Relaxed structures: SiGe

Biaxial strain was applied to SiGe in the (001) plane. Positive strain is tensile. The atoms and the rest of the lattice relaxed, so that the only stress is the imposed one.

SiGe (F-43m), -0.75% biaxial strain in the (001) plane, relaxed in PBE (GPAW):
{"group": "I-4m2", "cell": {"a": 3.939, "c": 5.643}, "sites": [["Ge", "2d", 0, 0.5, 0.75], ["Si", "2a", 0, 0, 0]]}

SiGe (F-43m), +0.75% biaxial strain in the (001) plane, relaxed in PBE (GPAW):
{"group": "I-4m2", "cell": {"a": 3.999, "c": 5.582}, "sites": [["Ge", "2c", 0, 0.5, 0.25], ["Si", "2a", 0, 0, 0]]}

SiGe (F-43m), +1.5% biaxial strain in the (001) plane, relaxed in PBE (GPAW):
{"group": "I-4m2", "cell": {"a": 4.028, "c": 5.552}, "sites": [["Ge", "2c", 0, 0.5, 0.25], ["Si", "2a", 0, 0, 0]]}

SiGe (F-43m), +1.5% biaxial strain in the (001) plane, other dimensions held, relaxed in PBE (GPAW):
{"group": "I-4m2", "cell": {"a": 4.028, "c": 5.613}, "sites": [["Ge", "2c", 0, 0.5, 0.25], ["Si", "2a", 0, 0, 0]]}
